Crystal record: Zr3NbCu2 (P4/mmm)

The starting structure is a calculated one from the Alexandria database (agm003437238).

Method
r2SCAN: meta-GGA DFT (our DFT code), gave the structure
HSE06: hybrid DFT (our DFT code), at the r2SCAN geometry
PBEsol: plane-wave DFT (our DFT code), relaxed for itself
PET-MAD-S 1.6: machine-learned potential, relaxed for itself

Computing times, on virtual CPUs of a shared AMD EPYC server
Method | k-points | One run
r2SCAN (our DFT code) | 11×11×4 | 46 s on 1 CPU
r2SCAN (VASP) | 11×11×4 | not given
PBEsol (our DFT code) | 11×11×4 | 31 s on 1 CPU
r2SCAN+D3(BJ)-ATM (our DFT code) | 11×11×4 | 32 s on 1 CPU
rMS-RPBEl (VASP) | 11×11×4 | not given
HSE06 (our DFT code) | 10×10×4 | 78 s on 6 CPUs
HSE12s (our DFT code) | 10×10×4 | 1.9 min on 6 CPUs
PET-MAD-S 1.6 | n/a | under 1 s on 1 CPU
One run is the wall time to compute the 6-atom cell from scratch, at fixed geometry with those k-points, plus any analysis of its bands, orbitals and charges, which differs between methods.

HSE06 tends to make a metal's bands too wide and its moments too large, so a GGA is often nearer to measurement. The density of states is a broadened average over interpolated bands, and can be 20% or more from the value at the Fermi level itself.

Properties
Property | Method and value
Formation energy (eV/atom) | r2SCAN gives −0.030, PBEsol gives −0.045, PET-MAD-S 1.6 gives −0.046
Volume per atom (Å³) | r2SCAN gives 18.39, PBEsol gives 17.79, PET-MAD-S 1.6 gives 18.33
Bulk modulus (GPa) | PET-MAD-S 1.6 gives 107
Density of states at E_F (states/eV per atom) | r2SCAN gives 1.18, HSE06 gives 1.03, PBEsol gives 1.20
Highest phonon at Γ (cm⁻¹) | PBEsol gives 222, PET-MAD-S 1.6 gives 218

It has no band gap in r2SCAN. It has none in HSE06 or HSE12s either.

Stability
At 0 K, PBEsol finds almost no stiffness against one strain.

Structure
{"space_group": "P4/mmm (No. 123)", "abc_angstrom": [3.284, 3.284, 10.233], "angles": [90, 90, 90], "sites": [["Cu", "2h", 0.5, 0.5, 0.1645], ["Zr", "1a", 0, 0, 0], ["Zr", "2g", 0, 0, 0.3245], ["Nb", "1d", 0.5, 0.5, 0.5]]}